Relaxed structures: NbMo3Se6Te2

One point defect at a time was put into NbMo3Se6Te2: Se vacancy (site 3 of 6); Mo-on-Se antisite (site 4 of 6); Mo vacancy (site 2 of 3). The perfect cell has 36 atoms. Its lattice was held, and the atoms relaxed.

A neutral Se vacancy (site 3 of 6) in NbMo3Se6Te2 (P3m1), 36-atom cell, relaxed in r2SCAN+rVV10:
{"group": "P31m", "cell": {"a": 5.894, "c": 26.571}, "sites": [["Mo", "1a", 0, 0, 0.1346], ["Mo", "1a", 0, 0, 0.6181], ["Mo", "2b", "1/3", "2/3", 0.1343], ["Mo", "2b", "1/3", "2/3", 0.6185], ["Mo", "3c", 0, 0.3767, 0.8764], ["Nb", "3c", 0, 0.3333, 0.3758], ["Se", "1a", 0, 0, 0.3125], ["Se", "1a", 0, 0, 0.4392], ["Se", "2b", "1/3", "2/3", 0.3126], ["Se", "2b", "1/3", "2/3", 0.4392], ["Se", "2b", "1/3", "2/3", 0.9398], ["Se", "3c", 0, 0.3321, 0.6795], ["Se", "3c", 0, 0.3337, 0.1948], ["Se", "3c", 0, 0.3338, 0.5571], ["Te", "1a", 0, 0, 0.8196], ["Te", "2b", "1/3", "2/3", 0.8024], ["Te", "3c", 0, 0.3325, 0.0644]]}

A neutral Se vacancy (site 3 of 6) in NbMo3Se6Te2 (P3m1), 36-atom cell, relaxed in rVV10:
{"group": "P31m", "cell": {"a": 5.983, "c": 26.633}, "sites": [["Mo", "1a", 0, 0, 0.1348], ["Mo", "1a", 0, 0, 0.6179], ["Mo", "2b", "1/3", "2/3", 0.1344], ["Mo", "2b", "1/3", "2/3", 0.6183], ["Mo", "3c", 0, 0.3846, 0.8765], ["Nb", "3c", 0, 0.3333, 0.3758], ["Se", "1a", 0, 0, 0.3116], ["Se", "1a", 0, 0, 0.4401], ["Se", "2b", "1/3", "2/3", 0.3117], ["Se", "2b", "1/3", "2/3", 0.4401], ["Se", "2b", "1/3", "2/3", 0.9415], ["Se", "3c", 0, 0.3318, 0.6802], ["Se", "3c", 0, 0.3337, 0.1958], ["Se", "3c", 0, 0.3339, 0.556], ["Te", "1a", 0, 0, 0.8214], ["Te", "2b", "1/3", "2/3", 0.8005], ["Te", "3c", 0, 0.3323, 0.0634]]}

A neutral Mo-on-Se antisite (site 4 of 6) in NbMo3Se6Te2 (P3m1), 36-atom cell, relaxed in r2SCAN+rVV10 (doubtful: the cells may differ in a second way, such as a distortion that only some of them made, so their differences needn't come from the stated change):
36
Lattice="-5.1044 2.947 0 0 5.8941 0 0 0 -26.5707" pbc="T T T"
Se -3.456 3.464 -24.936
Se -0.053 3.464 -24.936
Se -1.754 6.411 -24.936
Mo -0.053 1.499 -23.326
Mo -1.754 4.446 -23.326
Mo -3.456 7.393 -23.326
Te -3.455 3.463 -21.461
Te -0.052 3.464 -21.461
Te -1.754 6.41 -21.461
Se -0.018 1.485 -18.05
Se -1.721 4.433 -18.05
Se -3.422 7.38 -18.05
Mo -3.421 3.45 -16.423
Mo -0.018 3.451 -16.425
Mo -1.72 6.397 -16.425
Se -0.018 1.485 -14.797
Se -1.718 4.434 -14.795
Se -3.421 7.378 -14.796
Se -1.683 2.442 -11.659
Se -3.424 5.317 -11.598
Se -5.043 8.408 -11.598
Nb -0.012 3.425 -9.983
Nb -1.698 6.398 -9.981
Nb -3.277 3.362 -9.875
Se -3.399 5.354 -8.145
Se -5.061 8.366 -8.144
Mo -0.884 1.982 -7.997
Se -0.116 1.535 -5.258
Se -1.783 4.444 -5.248
Se -3.468 7.42 -5.248
Mo -3.487 3.482 -3.644
Mo -0.079 3.494 -3.639
Mo -1.793 6.419 -3.639
Te -0.087 1.519 -1.781
Te -1.787 4.459 -1.771
Te -3.482 7.415 -1.771

A neutral Mo-on-Se antisite (site 4 of 6) in NbMo3Se6Te2 (P3m1), 36-atom cell, relaxed in rVV10 (doubtful: the cells may differ in a second way, such as a distortion that only some of them made, so their differences needn't come from the stated change):
36
Lattice="-5.1818 2.9917 0 0 5.9834 0 0 0 -26.6334" pbc="T T T"
Se -3.51 3.518 -25.011
Se -0.055 3.518 -25.011
Se -1.782 6.51 -25.011
Mo -0.055 1.523 -23.373
Mo -1.781 4.515 -23.373
Mo -3.509 7.507 -23.373
Te -3.508 3.517 -21.476
Te -0.054 3.518 -21.475
Te -1.781 6.509 -21.475
Se -0.013 1.503 -18.12
Se -1.742 4.495 -18.12
Se -3.469 7.488 -18.12
Mo -3.467 3.497 -16.464
Mo -0.014 3.499 -16.466
Mo -1.741 6.49 -16.466
Se -0.013 1.503 -14.811
Se -1.739 4.497 -14.808
Se -3.468 7.485 -14.808
Se -1.694 2.472 -11.746
Se -3.459 5.381 -11.677
Se -5.096 8.529 -11.677
Nb -5.178 6.463 -10.042
Nb -1.71 6.485 -10.042
Nb -3.302 3.4 -9.914
Se -3.437 5.435 -8.167
Se -5.132 8.483 -8.167
Mo -0.913 2.021 -8.047
Se -0.137 1.57 -5.267
Se -1.827 4.521 -5.262
Se -3.537 7.542 -5.262
Mo -3.554 3.543 -3.629
Mo -0.096 3.559 -3.622
Mo -1.839 6.524 -3.622
Te -0.103 1.551 -1.736
Te -1.83 4.536 -1.722
Te -3.552 7.537 -1.722

A neutral Mo vacancy (site 2 of 3) in NbMo3Se6Te2 (P3m1), 36-atom cell, relaxed in r2SCAN+rVV10:
{"group": "P31m", "cell": {"a": 5.894, "c": 26.571}, "sites": [["Mo", "2b", "1/3", "2/3", 0.8856], ["Mo", "3c", 0, 0.6658, 0.1318], ["Mo", "3c", 0, 0.6666, 0.6189], ["Nb", "1a", 0, 0, 0.3746], ["Nb", "2b", "1/3", "2/3", 0.3746], ["Se", "1a", 0, 0, 0.1921], ["Se", "1a", 0, 0, 0.5578], ["Se", "1a", 0, 0, 0.6803], ["Se", "2b", "1/3", "2/3", 0.1923], ["Se", "2b", "1/3", "2/3", 0.5577], ["Se", "2b", "1/3", "2/3", 0.68], ["Se", "3c", 0, 0.6659, 0.9402], ["Se", "3c", 0, 0.6667, 0.3113], ["Se", "3c", 0, 0.6667, 0.4381], ["Te", "1a", 0, 0, 0.062], ["Te", "2b", "1/3", "2/3", 0.0615], ["Te", "3c", 0, 0.6638, 0.8106]]}

A neutral Mo vacancy (site 2 of 3) in NbMo3Se6Te2 (P3m1), 36-atom cell, relaxed in rVV10:
{"group": "P31m", "cell": {"a": 5.983, "c": 26.633}, "sites": [["Mo", "2b", "1/3", "2/3", 0.8851], ["Mo", "3c", 0, 0.6657, 0.1325], ["Mo", "3c", 0, 0.6665, 0.6186], ["Nb", "1a", 0, 0, 0.3749], ["Nb", "2b", "1/3", "2/3", 0.3749], ["Se", "1a", 0, 0, 0.1936], ["Se", "1a", 0, 0, 0.5566], ["Se", "1a", 0, 0, 0.6809], ["Se", "2b", "1/3", "2/3", 0.1938], ["Se", "2b", "1/3", "2/3", 0.5565], ["Se", "2b", "1/3", "2/3", 0.6807], ["Se", "3c", 0, 0.6666, 0.3107], ["Se", "3c", 0, 0.6667, 0.4392], ["Se", "3c", 0, 0.6681, 0.9403], ["Te", "1a", 0, 0, 0.0617], ["Te", "2b", "1/3", "2/3", 0.0611], ["Te", "3c", 0, 0.6648, 0.809]]}
